Relaxed structures: SnSi7

In SnSi7, every Sn atom was replaced by C, Ge or Pb. Each began in the structure of SnSi7, and the atoms and the lattice relaxed within its symmetry.

SnSi7 (Pm), relaxed in r2SCAN:
{"group": "Pm", "cell": {"a": 6.503, "b": 3.922, "c": 6.815, "beta": 90.02}, "sites": [["Si", "1a", 0.0614, 0, 0.6679], ["Si", "1a", 0.4308, 0, 0.6669], ["Si", "1a", 0.5638, 0, 0.3384], ["Si", "1a", 0.9254, 0, 0.354], ["Si", "1b", 0.4619, 0.5, 0.1652], ["Si", "1b", 0.5618, 0.5, 0.8277], ["Si", "1b", 0.9286, 0.5, 0.8145], ["Sn", "1b", 0.0662, 0.5, 0.1653]]}

GeSi7 (Pm), relaxed in r2SCAN:
{"group": "Pm", "cell": {"a": 6.369, "b": 3.85, "c": 6.667, "beta": 90.0}, "sites": [["Ge", "1b", 0.0638, 0.5, 0.8335], ["Si", "1a", 0.0626, 0, 0.3332], ["Si", "1a", 0.4356, 0, 0.3331], ["Si", "1a", 0.5632, 0, 0.6655], ["Si", "1a", 0.9349, 0, 0.6628], ["Si", "1b", 0.4422, 0.5, 0.8335], ["Si", "1b", 0.5626, 0.5, 0.1678], ["Si", "1b", 0.9351, 0.5, 0.1706]]}

PbSi7 (Pm), relaxed in r2SCAN:
{"group": "Pm", "cell": {"a": 6.544, "b": 3.938, "c": 6.866, "beta": 90.05}, "sites": [["Pb", "1b", 0.0679, 0.5, 0.1638], ["Si", "1a", 0.061, 0, 0.6684], ["Si", "1a", 0.4291, 0, 0.667], ["Si", "1a", 0.5639, 0, 0.3402], ["Si", "1a", 0.922, 0, 0.3599], ["Si", "1b", 0.4691, 0.5, 0.1648], ["Si", "1b", 0.5612, 0.5, 0.8266], ["Si", "1b", 0.9259, 0.5, 0.8092]]}

PbSi7 (Pm), relaxed in PBEsol:
{"group": "Pm", "cell": {"a": 6.522, "b": 3.915, "c": 6.865, "beta": 90.06}, "sites": [["Pb", "1b", 0.0683, 0.5, 0.1623], ["Si", "1a", 0.0621, 0, 0.669], ["Si", "1a", 0.4292, 0, 0.6669], ["Si", "1a", 0.5628, 0, 0.3413], ["Si", "1a", 0.9212, 0, 0.3617], ["Si", "1b", 0.4706, 0.5, 0.1642], ["Si", "1b", 0.5606, 0.5, 0.8263], ["Si", "1b", 0.9251, 0.5, 0.8082]]}

GeSi7 (Pm), held on the lattice of SnSi7, relaxed in r2SCAN:
{"group": "Pm", "cell": {"a": 6.5, "b": 3.926, "c": 6.813, "beta": 90.02}, "sites": [["Ge", "1b", 0.0634, 0.5, 0.1666], ["Si", "1a", 0.0623, 0, 0.6666], ["Si", "1a", 0.4357, 0, 0.6667], ["Si", "1a", 0.5633, 0, 0.3346], ["Si", "1a", 0.935, 0, 0.3375], ["Si", "1b", 0.4425, 0.5, 0.1665], ["Si", "1b", 0.5625, 0.5, 0.8323], ["Si", "1b", 0.9353, 0.5, 0.8293]]}

GeSi7 (Pm), held on the lattice of SnSi7, relaxed in PBEsol:
{"group": "Pm", "cell": {"a": 6.475, "b": 3.914, "c": 6.799, "beta": 90.02}, "sites": [["Ge", "1b", 0.0634, 0.5, 0.1664], ["Si", "1a", 0.0623, 0, 0.6666], ["Si", "1a", 0.4357, 0, 0.6667], ["Si", "1a", 0.5631, 0, 0.3347], ["Si", "1a", 0.9349, 0, 0.3377], ["Si", "1b", 0.4429, 0.5, 0.1664], ["Si", "1b", 0.5624, 0.5, 0.8323], ["Si", "1b", 0.9353, 0.5, 0.8291]]}
